Relaxed structures: HfAuIn

Superlattices of HfAuIn and HfAuGa were built with (111) interfaces. Each has n planes of In and then n of Ga, and n was varied. Each stands free: its atoms and lattice relaxed, so the two kinds of layer share one in-plane lattice. The two pure crystals are given unstrained, in the same structure.

HfAuIn (F-43m), relaxed in PBEsol (VASP):
{"group": "F-43m", "cell": {"a": 6.381}, "sites": [["Au", "4c", 0.25, 0.25, 0.25], ["Hf", "4a", 0, 0, 0], ["In", "4b", 0, 0, 0.5]]}

HfAuIn (F-43m), relaxed in WC (GPAW):
{"group": "F-43m", "cell": {"a": 6.399}, "sites": [["Au", "4c", 0.25, 0.25, 0.25], ["Hf", "4a", 0, 0, 0], ["In", "4b", 0, 0, 0.5]]}

HfAuIn (F-43m), relaxed in SCAN (GPAW):
{"group": "F-43m", "cell": {"a": 6.375}, "sites": [["Au", "4c", 0.25, 0.25, 0.25], ["Hf", "4a", 0, 0, 0], ["In", "4b", 0, 0, 0.5]]}

HfAuIn (F-43m), relaxed in HSE12 (VASP):
{"group": "F-43m", "cell": {"a": 6.401}, "sites": [["Au", "4c", 0.25, 0.25, 0.25], ["Hf", "4a", 0, 0, 0], ["In", "4b", 0, 0, 0.5]]}

Hf2Au2InGa (R3m), 1 + 1 superlattice, relaxed in PBEsol (VASP):
{"group": "R3m", "cell": {"a": 4.442, "c": 21.795}, "sites": [["Au", "3a", 0, 0, 0.1231], ["Au", "3a", 0, 0, 0.6274], ["Ga", "3a", 0, 0, 0.75], ["Hf", "3a", 0, 0, 0.0015], ["Hf", "3a", 0, 0, 0.4983], ["In", "3a", 0, 0, 0.2496]]}

Hf2Au2InGa (R3m), 1 + 1 superlattice, relaxed in WC (GPAW):
{"group": "R3m", "cell": {"a": 4.458, "c": 21.872}, "sites": [["Au", "3a", 0, 0, 0.1232], ["Au", "3a", 0, 0, 0.6273], ["Ga", "3a", 0, 0, 0.75], ["Hf", "3a", 0, 0, 0.0013], ["Hf", "3a", 0, 0, 0.4985], ["In", "3a", 0, 0, 0.2497]]}

Hf2Au2InGa (R3m), 1 + 1 superlattice, relaxed in SCAN (GPAW):
{"group": "R3m", "cell": {"a": 4.438, "c": 21.775}, "sites": [["Au", "3a", 0, 0, 0.3726], ["Au", "3a", 0, 0, 0.8768], ["Ga", "3a", 0, 0, 0.2501], ["Hf", "3a", 0, 0, 0.5016], ["Hf", "3a", 0, 0, 0.9986], ["In", "3a", 0, 0, 0.7503]]}

Hf2Au2InGa (R3m), 1 + 1 superlattice, relaxed in HSE12 (VASP):
{"group": "R3m", "cell": {"a": 4.457, "c": 21.865}, "sites": [["Au", "3a", 0, 0, 0.1233], ["Au", "3a", 0, 0, 0.6273], ["Ga", "3a", 0, 0, 0.7499], ["Hf", "3a", 0, 0, 0.0015], ["Hf", "3a", 0, 0, 0.4983], ["In", "3a", 0, 0, 0.2498]]}

Hf2Au2InGa (R3m), 1 + 1 superlattice, relaxed in LDA (SIESTA):
{"group": "R3m", "cell": {"a": 4.407, "c": 21.628}, "sites": [["Au", "3a", 0, 0, 0.123], ["Au", "3a", 0, 0, 0.6276], ["Ga", "3a", 0, 0, 0.7502], ["Hf", "3a", 0, 0, 0.0014], ["Hf", "3a", 0, 0, 0.4984], ["In", "3a", 0, 0, 0.2495]]}

Hf2Au2InGa (R3m), 2 + 2 superlattice, relaxed in r2SCAN (VASP):
{"group": "R3m", "cell": {"a": 4.468, "c": 43.797}, "sites": [["Au", "3a", 0, 0, 0.0632], ["Au", "3a", 0, 0, 0.3149], ["Au", "3a", 0, 0, 0.5621], ["Au", "3a", 0, 0, 0.8103], ["Ga", "3a", 0, 0, 0.1244], ["Ga", "3a", 0, 0, 0.376], ["Hf", "3a", 0, 0, 0.002], ["Hf", "3a", 0, 0, 0.2506], ["Hf", "3a", 0, 0, 0.4979], ["Hf", "3a", 0, 0, 0.7492], ["In", "3a", 0, 0, 0.6256], ["In", "3a", 0, 0, 0.8738]]}

Hf2Au2InGa (R3m), 2 + 2 superlattice, relaxed in PBEsol (VASP):
{"group": "R3m", "cell": {"a": 4.443, "c": 43.543}, "sites": [["Au", "3a", 0, 0, 0.0632], ["Au", "3a", 0, 0, 0.3149], ["Au", "3a", 0, 0, 0.5621], ["Au", "3a", 0, 0, 0.8103], ["Ga", "3a", 0, 0, 0.1244], ["Ga", "3a", 0, 0, 0.376], ["Hf", "3a", 0, 0, 0.0019], ["Hf", "3a", 0, 0, 0.2507], ["Hf", "3a", 0, 0, 0.498], ["Hf", "3a", 0, 0, 0.7492], ["In", "3a", 0, 0, 0.6256], ["In", "3a", 0, 0, 0.8738]]}

HfAuGa (F-43m), relaxed in PBEsol (VASP):
{"group": "F-43m", "cell": {"a": 6.182}, "sites": [["Au", "4c", 0.25, 0.25, 0.25], ["Ga", "4b", 0, 0, 0.5], ["Hf", "4a", 0, 0, 0]]}
